Computed properties of Rb2CaCdAs2 (P-4m2)

Rb2CaCdAs2 was built from Rb2MgCdAs2 (P-4m2) by replacing Mg by Ca.

Method
Structure relaxed by r2SCAN in the program VASP. Also run on that structure: the hybrid HSE06 (VASP). Relaxed separately: PBEsol (VASP).

Computing times, on virtual CPUs of a shared Intel Xeon server
Method | k-points | One run
r2SCAN (VASP) | 6×6×3 | not given
PBEsol (VASP) | 6×6×3 | not given
MS2 (GPAW) | 6×6×3 | 2.6 min on 2 CPUs
MN15-L (VASP) | 6×6×3 | not given
r2SCANh (VASP) | 3×3×2 | not given
HSE06 (VASP) | 3×3×2 | not given
One run is the wall time to compute the 6-atom cell from scratch, at fixed geometry with those k-points, plus any analysis of its bands, orbitals and charges, which differs between methods.

For the thermal conductivity, force constants were fitted to randomly displaced supercells, with k-meshes of their own, for the phonons' Boltzmann equation with three-phonon, four-phonon and isotope scattering. The crystal is perfect, ordered and at its 0 K volume, and conduction and scattering by electrons are left out. With r2SCAN or PBEsol, half of about 90 measured crystals came within a fifth and nine in ten within a factor of 2, not counting the softest and most anharmonic, for which no value is given. Heat that tunnels between modes is added, by Wigner's formula. Where no program gave Born charges under r2SCAN, PBEsol's were used, which in eleven tests changed a value by up to 4%. A random alloy can conduct several times less than an ordered one, and tens of times less if its masses differ widely. A learned potential lacks long-range dipole forces, and is typically 10 to 25% from DFT.

Properties
Method | Band gap (eV) | Formation energy (eV/atom) | Volume per atom (Å³) | Mean lattice thermal conductivity at 300 K (W/(m K))
r2SCAN | 0.98 | −0.837 | 31.65 | 1.46
HSE06 | 1.25 | n/a | n/a | n/a
PBEsol | 0.61 | −0.672 | 30.61 | n/a

In r2SCAN the gap is indirect; the valence edge is mainly As p; the conduction edge is mainly Cd s and As s.

Stability
At 0 K, r2SCAN finds no imaginary vibration at the zone centre.

Structure
The crystal is tetragonal (P-4m2). Its primitive cell in fractional coordinates:
a, b, c = 4.818, 4.818, 8.18 Å; α, β, γ = 90°, 90°, 90°
Ca 0 0 0
As 0 0.5 0.8051
As 0.5 0 0.1949
Rb 0 0.5 0.3593
Rb 0.5 0 0.6407
Cd 0.5 0.5 0